Relaxed structures: CoNi2B

Films of CoNi2B with (110) faces were cut to different thicknesses. Each has the bulk's composition, and bare surfaces. Indices refer to the conventional cell of the ordered crystal (Cmcm). The in-plane lattice was held at the bulk's, and all atoms relaxed.

The (110) surface of CoNi2B (Cmcm), 5.2 Å film, spin-polarized, relaxed in PBEsol:
16
Lattice="6.5819 0 0 0 4.2631 0 0 0 17.791" pbc="T T F"
Co 1.645 3.762 6.762
B 4.936 2.261 7.132
Ni 0.318 1.511 7.19
Ni 2.973 1.511 7.19
Ni 3.742 3.63 7.905
Ni 6.13 3.63 7.905
B 1.645 2.543 8.26
Co 4.936 1.346 8.819
Co 1.645 0.4 8.972
B 4.936 3.466 9.531
Ni 0.452 2.379 9.886
Ni 2.839 2.379 9.886
Ni 3.609 0.235 10.601
Ni 6.263 0.235 10.601
B 1.645 3.748 10.659
Co 4.936 2.247 11.029

The (110) surface of CoNi2B (Cmcm), 7.8 Å film, spin-polarized, relaxed in PBEsol:
24
Lattice="6.5819 0 0 0 4.2631 0 0 0 20.3758" pbc="T T F"
Co 1.645 3.783 6.77
B 4.936 2.258 7.106
Ni 0.335 1.509 7.215
Ni 2.956 1.509 7.215
Ni 3.748 3.637 7.907
Ni 6.125 3.637 7.907
B 1.645 2.565 8.259
Co 4.936 1.371 8.776
Co 1.645 0.332 9.057
B 4.936 3.284 9.527
Ni 0.413 2.384 9.831
Ni 2.878 2.384 9.831
Ni 3.704 0.235 10.545
Ni 6.169 0.235 10.545
B 1.645 3.598 10.849
Co 4.936 2.287 11.319
Co 1.645 1.248 11.6
B 4.936 0.054 12.117
Ni 0.457 3.244 12.468
Ni 2.834 3.244 12.468
Ni 3.626 1.11 13.161
Ni 6.247 1.11 13.161
B 1.645 0.361 13.27
Co 4.936 3.099 13.606

The (110) surface of CoNi2B (Cmcm), 10.3 Å film, spin-polarized, relaxed in PBEsol:
32
Lattice="6.5819 0 0 0 4.2631 0 0 0 22.9607" pbc="T T F"
Co 1.645 3.765 6.763
B 4.936 2.262 7.106
Ni 0.334 1.505 7.198
Ni 2.957 1.505 7.198
Ni 3.742 3.632 7.908
Ni 6.131 3.632 7.908
B 1.645 2.545 8.262
Co 4.936 1.373 8.781
Co 1.645 0.33 9.026
B 4.936 3.315 9.505
Ni 0.432 2.374 9.849
Ni 2.859 2.374 9.849
Ni 3.699 0.246 10.549
Ni 6.174 0.246 10.549
B 1.645 3.634 10.837
Co 4.936 2.3 11.248
Co 1.645 1.192 11.712
B 4.936 4.121 12.124
Ni 0.408 3.245 12.412
Ni 2.883 3.245 12.412
Ni 3.723 1.118 13.111
Ni 6.15 1.118 13.111
B 1.645 0.177 13.456
Co 4.936 3.161 13.935
Co 1.645 2.118 14.18
B 4.936 0.946 14.699
Ni 0.451 4.122 15.053
Ni 2.84 4.122 15.053
Ni 3.625 1.986 15.763
Ni 6.248 1.986 15.763
B 1.645 1.229 15.855
Co 4.936 3.989 16.198

The (110) surface of CoNi2B (Cmcm), 12.9 Å film, spin-polarized, relaxed in PBEsol:
40
Lattice="6.5819 0 0 0 4.2631 0 0 0 25.5456" pbc="T T F"
Co 1.645 3.776 6.764
B 4.936 2.264 7.118
Ni 0.333 1.512 7.205
Ni 2.958 1.512 7.205
Ni 3.743 3.641 7.909
Ni 6.13 3.641 7.909
B 1.645 2.556 8.26
Co 4.936 1.375 8.793
Co 1.645 0.33 9.029
B 4.936 3.322 9.508
Ni 0.43 2.379 9.844
Ni 2.861 2.379 9.844
Ni 3.693 0.249 10.557
Ni 6.18 0.249 10.557
B 1.645 3.624 10.846
Co 4.936 2.304 11.26
Co 1.645 1.195 11.686
B 4.936 4.151 12.103
Ni 0.426 3.237 12.428
Ni 2.865 3.237 12.428
Ni 3.717 1.127 13.117
Ni 6.156 1.127 13.117
B 1.645 0.214 13.442
Co 4.936 3.17 13.86
Co 1.645 2.061 14.286
B 4.936 0.741 14.7
Ni 0.402 4.116 14.988
Ni 2.889 4.116 14.988
Ni 3.721 1.985 15.702
Ni 6.152 1.985 15.702
B 1.645 1.043 16.037
Co 4.936 4.034 16.517
Co 1.645 2.989 16.752
B 4.936 1.809 17.285
Ni 0.452 0.724 17.637
Ni 2.839 0.724 17.637
Ni 3.624 2.853 18.341
Ni 6.249 2.853 18.341
B 1.645 2.101 18.428
Co 4.936 0.588 18.782
